Relaxed structures: Hf2TaC2N

In Hf2TaC2N, every Ta atom was replaced by Ti or Zr. Each began in the structure of Hf2TaC2N, and the atoms and the lattice relaxed within its symmetry.

Hf2TaC2N (P-3m1), relaxed in PBE (VASP):
{"group": "P-3m1", "cell": {"a": 3.227, "c": 7.856}, "sites": [["C", "2d", "1/3", "2/3", 0.1635], ["Hf", "2d", "1/3", "2/3", 0.6749], ["N", "1b", 0, 0, 0.5], ["Ta", "1a", 0, 0, 0]]}

Hf2TiC2N (P-3m1), relaxed in PBE (VASP):
{"group": "P-3m1", "cell": {"a": 3.203, "c": 7.795}, "sites": [["C", "2d", "1/3", "2/3", 0.1602], ["Hf", "2d", "1/3", "2/3", 0.6776], ["N", "1b", 0, 0, 0.5], ["Ti", "1a", 0, 0, 0]]}

Hf2TiC2N (P-3m1), relaxed in r2SCAN (our DFT code):
{"group": "P-3m1", "cell": {"a": 3.197, "c": 7.784}, "sites": [["C", "2d", "1/3", "2/3", 0.1608], ["Hf", "2d", "1/3", "2/3", 0.6778], ["N", "1b", 0, 0, 0.5], ["Ti", "1a", 0, 0, 0]]}

Hf2ZrC2N (P-3m1), relaxed in PBE (VASP):
{"group": "P-3m1", "cell": {"a": 3.277, "c": 8.037}, "sites": [["C", "2d", "1/3", "2/3", 0.1753], ["Hf", "2d", "1/3", "2/3", 0.67], ["N", "1b", 0, 0, 0.5], ["Zr", "1a", 0, 0, 0]]}

Hf2ZrC2N (P-3m1), held on the lattice of Hf2TaC2N, relaxed in PBE (VASP):
{"group": "P-3m1", "cell": {"a": 3.227, "c": 7.856}, "sites": [["C", "2d", "1/3", "2/3", 0.1748], ["Hf", "2d", "1/3", "2/3", 0.669], ["N", "1b", 0, 0, 0.5], ["Zr", "1a", 0, 0, 0]]}

Hf2ZrC2N (P-3m1), held on the lattice of Hf2TaC2N, relaxed in r2SCAN (our DFT code):
{"group": "P-3m1", "cell": {"a": 3.22, "c": 7.835}, "sites": [["C", "2d", "1/3", "2/3", 0.1754], ["Hf", "2d", "1/3", "2/3", 0.6691], ["N", "1b", 0, 0, 0.5], ["Zr", "1a", 0, 0, 0]]}
